Relaxed structures: WMoGeSi3

Biaxial strain was applied to WMoGeSi3 in the (001) plane. Positive strain is tensile. Indices refer to the conventional cell of the ordered crystal (Cm). The atoms and the rest of the lattice relaxed, so that the only stress is the imposed one.

WMoGeSi3 (Cm), +1% biaxial strain in the (001) plane, relaxed in PBEsol (VASP):
{"group": "Cm", "cell": {"a": 8.621, "b": 3.258, "c": 6.436, "beta": 112.41}, "sites": [["Ge", "2a", 0.1663, 0.5, 0.8354], ["Mo", "2a", 0.4995, 0.5, 0.0027], ["Si", "2a", 0.1637, 0.5, 0.3302], ["Si", "2a", 0.3356, 0, 0.6627], ["Si", "2a", 0.3372, 0, 0.1729], ["W", "2a", 0.4977, 0.5, 0.496]]}

WMoGeSi3 (Cm), +2% biaxial strain in the (001) plane, relaxed in PBEsol (VASP):
{"group": "Cm", "cell": {"a": 8.707, "b": 3.29, "c": 6.418, "beta": 112.66}, "sites": [["Ge", "2a", 0.1661, 0.5, 0.8354], ["Mo", "2a", 0.4995, 0.5, 0.0025], ["Si", "2a", 0.1633, 0.5, 0.3302], ["Si", "2a", 0.336, 0, 0.6628], ["Si", "2a", 0.3377, 0, 0.1731], ["W", "2a", 0.4974, 0.5, 0.496]]}

WMoGeSi3 (Cm), +3% biaxial strain in the (001) plane, relaxed in PBEsol (VASP):
{"group": "Cm", "cell": {"a": 8.792, "b": 3.323, "c": 6.4, "beta": 112.92}, "sites": [["Ge", "2a", 0.1659, 0.5, 0.8355], ["Mo", "2a", 0.4994, 0.5, 0.0022], ["Si", "2a", 0.1628, 0.5, 0.3301], ["Si", "2a", 0.3365, 0, 0.663], ["Si", "2a", 0.3382, 0, 0.1732], ["W", "2a", 0.4971, 0.5, 0.496]]}

WMoGeSi3 (Cm), +3% biaxial strain in the (001) plane, other dimensions held, relaxed in PBEsol (VASP):
{"group": "Cm", "cell": {"a": 8.792, "b": 3.323, "c": 6.482, "beta": 112.75}, "sites": [["Ge", "2a", 0.1657, 0.5, 0.8352], ["Mo", "2a", 0.4994, 0.5, 0.0025], ["Si", "2a", 0.1626, 0.5, 0.3299], ["Si", "2a", 0.3367, 0, 0.6628], ["Si", "2a", 0.3384, 0, 0.1737], ["W", "2a", 0.4972, 0.5, 0.4958]]}
